Computed properties of Cu5Ge (R32)

The starting structure is a calculated one, made by putting other elements into a structure from the Materials Project or the Crystallography Open Database and relaxing it with the learned potential PET-OMat.

Method
r2SCAN: meta-GGA DFT, gave the structure
HSE06: hybrid DFT, relaxed for itself

Computing times, on virtual CPUs of a shared AMD EPYC server
Method | k-points | One run
r2SCAN | 10×10×10 | 61 s on 1 CPU
r2SCAN+SOC | 10×10×10 | 2 min on 2 CPUs
HSE06 | 8×8×8 | 64 s on 6 CPUs
One run is the wall time to compute the 6-atom cell from scratch, at fixed geometry with those k-points, plus any analysis of its bands, orbitals and charges, which differs between methods.

The plasma energy is the unscreened one, from the bands' slopes on the Fermi surface, which was sampled on a fine grid of its own, and not on the k-mesh. It is not the plasmon's energy, which is shifted by transitions between bands. Among metals that have been measured, Drude fits to optical data mostly come within 10% of such values for simple and noble metals. They are up to about 40% lower for transition metals and their compounds, and lower still for strongly correlated ones. The mean over directions is a root mean square. The resistivity is only the part that phonons cause in a perfect, ordered crystal, by the Boltzmann equation with harmonic phonons and no thermal expansion. In tests, half of 74 compounds measured 1.1 to 2 times r2SCAN's value, or 1.2 to 2.1 times PBEsol's, in part from their defects. A quarter measured more, carbides often several times as much, and a few about a third less than was computed. The mean over directions is the inverse of the mean conductivity, and is near a polycrystal's value. HSE06 tends to make a metal's bands too wide and its moments too large, so a GGA is often nearer to measurement.

Structure
The crystal is trigonal (R32). Its primitive cell in fractional coordinates:
a, b, c = 4.917, 4.917, 4.917 Å; α, β, γ = 53.88°, 53.88°, 53.88°
Cu 0.1667 0.1667 0.1667
Cu 0.8333 0.8333 0.8333
Cu 0.3322 0.6678 0
Cu 0 0.3322 0.6678
Cu 0.6678 0 0.3322
Ge 0.5 0.5 0.5

Properties
Property | Method and value
Formation energy (eV/atom) | r2SCAN gives 0.007, HSE06 gives −0.025
Volume per atom (Å³) | r2SCAN gives 12.01, HSE06 gives 12.42
Resistivity from phonons at 300 K (mean over directions), in μΩ cm | r2SCAN gives 9.12
Drude plasma energy (mean over directions), in eV | r2SCAN gives 6.31

It has no band gap in r2SCAN. It has none in HSE06 either.

Stability
At 0 K, r2SCAN finds no imaginary vibration in a supercell of 384 atoms.